Relaxed structures: MoAlB

Films of MoAlB with (001) faces were cut to different thicknesses. Each has the bulk's composition, and bare surfaces. The in-plane lattice was held at the bulk's, and all atoms relaxed.

MoAlB (Cmcm), relaxed in r2SCAN (VASP):
{"group": "Cmcm", "cell": {"a": 3.207, "b": 13.967, "c": 3.099}, "sites": [["Al", "4c", 0, 0.3013, 0.75], ["B", "4c", 0, 0.4663, 0.75], ["Mo", "4c", 0, 0.0895, 0.75]]}

The (001) surface of MoAlB (Cmcm), 4.6 Å film, relaxed in r2SCAN (VASP):
9
Lattice="3.2063 0 0 -1.6032 6.9837 0 0 0 16.0894" pbc="T T F"
Al 1.604 2.817 6.445
B 1.604 0.407 6.552
Mo 1.604 5.8 6.637
Mo 0.001 1.245 8.045
Al 0.001 4.152 8.045
B 0.001 6.485 8.045
B 1.604 0.407 9.537
Mo 1.604 5.8 9.452
Al 1.604 2.817 9.644

The (001) surface of MoAlB (Cmcm), 4.6 Å film, relaxed in LDA (CP2K):
9
Lattice="3.1663 0 0 -1.5831 6.8855 0 0 0 16.0894" pbc="T T F"
Al 1.584 2.794 6.405
B 1.584 0.407 6.573
Mo 1.584 5.713 6.638
Mo 0.001 1.228 8.045
Al 0.001 4.071 8.045
B 0.001 6.384 8.045
B 1.584 0.407 9.516
Mo 1.584 5.713 9.451
Al 1.584 2.794 9.685

The (001) surface of MoAlB (Cmcm), 6.2 Å film, relaxed in r2SCAN (VASP):
12
Lattice="3.2063 0 0 -1.6032 6.9837 0 0 0 17.6341" pbc="T T F"
Al 1.605 2.88 6.432
B 1.605 0.296 6.546
Mo 1.605 5.765 6.629
Mo 0.001 1.246 7.99
Al 0.001 4.177 8.023
B 0.001 6.465 8.106
B 1.605 0.519 9.528
Al 1.605 2.806 9.611
Mo 1.605 5.738 9.644
Mo 0.001 1.219 11.005
B 0.001 6.687 11.088
Al 0.001 4.104 11.202

The (001) surface of MoAlB (Cmcm), 6.2 Å film, relaxed in LDA (CP2K):
12
Lattice="3.1663 0 0 -1.5831 6.8855 0 0 0 17.6341" pbc="T T F"
Al 1.585 2.841 6.396
B 1.585 0.322 6.577
Mo 1.585 5.692 6.639
Mo 0.001 1.238 8.011
Al 0.001 4.098 8.008
B 0.001 6.376 8.108
B 1.585 0.51 9.526
Al 1.585 2.787 9.626
Mo 1.585 5.648 9.623
Mo 0.001 1.194 10.995
B 0.001 6.564 11.057
Al 0.001 4.045 11.238

The (001) surface of MoAlB (Cmcm), 7.7 Å film, relaxed in r2SCAN (VASP):
15
Lattice="3.2063 0 0 -1.6032 6.9837 0 0 0 19.1788" pbc="T T F"
Al 1.605 2.857 6.411
B 1.605 0.347 6.55
Mo 1.605 5.781 6.616
Mo 0.002 1.247 8.008
Al 0.002 4.182 7.994
B 0.002 6.501 8.085
B 1.605 0.5 9.589
Al 1.605 2.785 9.589
Mo 1.605 5.767 9.589
B 0.002 6.501 11.094
Mo 0.002 1.247 11.171
Al 0.002 4.182 11.185
B 1.605 0.347 12.629
Mo 1.605 5.781 12.563
Al 1.605 2.857 12.768

The (001) surface of MoAlB (Cmcm), 7.7 Å film, relaxed in LDA (CP2K):
15
Lattice="3.1663 0 0 -1.5831 6.8855 0 0 0 19.1788" pbc="T T F"
Al 1.585 2.814 6.389
B 1.585 0.363 6.587
Mo 1.585 5.699 6.636
Mo 0.002 1.234 8.031
Al 0.002 4.103 7.985
B 0.002 6.405 8.097
B 1.585 0.49 9.589
Al 1.585 2.763 9.589
Mo 1.585 5.674 9.589
Mo 0.002 1.234 11.148
B 0.002 6.405 11.082
Al 0.002 4.103 11.194
Mo 1.585 5.699 12.543
B 1.585 0.363 12.591
Al 1.585 2.814 12.79
